Monoclinic Ag10P2S8ICl3 from first principles

This crystal was derived from Ag5PS4I2 (Amm2; itself made from Ag5PS4Cl2 by substitution) by replacing 75% of the I by Cl in an ordered pattern.

Method
We optimised the atoms and lattice with plane-wave PBEsol, keeping the symmetry. For comparison we relaxed it with the machine-learned potential PET-MAD-S 1.6.

Computing times, on virtual CPUs of a shared Intel Xeon (Granite Rapids) server
Method | k-points | One run
PBEsol | 3×3×3 | 3.3 min on 2 CPUs
r2SCAN | 3×3×3 | 2.1 min on 2 CPUs
PET-MAD-S 1.6 | n/a | under 1 s on 1 CPU
One run is the wall time to compute the 24-atom cell from scratch, at fixed geometry with those k-points, plus any analysis of its bands, orbitals and charges, which differs between methods.

Spin-orbit coupling is left out of the properties listed below, though the crystal holds I. The formation energy's elemental references include the I2 molecule, orthorhombic P and the S8 molecule.

Structure
The crystal is monoclinic, Cm (No. 8), with a = 12.703 Å, b = 14.673 Å, c = 6.215 Å, β = 119.2°. Its sites are P 4b (0.2504, 0.2515, 0.537); S 4b (0.2524, 0.1343, 0.350), 4b (0.2506, 0.3657, 0.341), 4b (0.3969, 0.2457, 0.893), 4b (0.0995, 0.2520, 0.584); Ag 4b (0.4395, 0.3574, 0.311), 4b (0.4394, 0.1411, 0.317), 2a (0.2784, 0, 0.616), 2a (0.7313, 0, 0.564), 4b (0.0696, 0.3471, 0.925), 4b (0.0518, 0.1400, 0.978); Cl 2a (0.5746, 0, 0.716), 2a (0.8986, 0, 0.031), 2a (0.4365, 0, 0.074); I 2a (0.0807, 0, 0.711).

Stability
At 0 K, PET-MAD-S 1.6 finds no imaginary vibration in a supercell of 48 atoms.

Properties
Property | Method and value
Band gap (eV) | PBEsol gives 1.21
Formation energy (eV/atom) | PBEsol gives −0.282, PET-MAD-S 1.6 gives −0.392
Volume per atom (Å³) | PBEsol gives 21.07, PET-MAD-S 1.6 gives 22.11
Bulk modulus (GPa) | PET-MAD-S 1.6 gives 47

In PBEsol the gap is indirect; the valence edge is mainly S p and Ag d; the conduction edge is mainly Ag s and S s. r2SCAN in a DFT program disagrees on the band gap, giving 1.78 eV.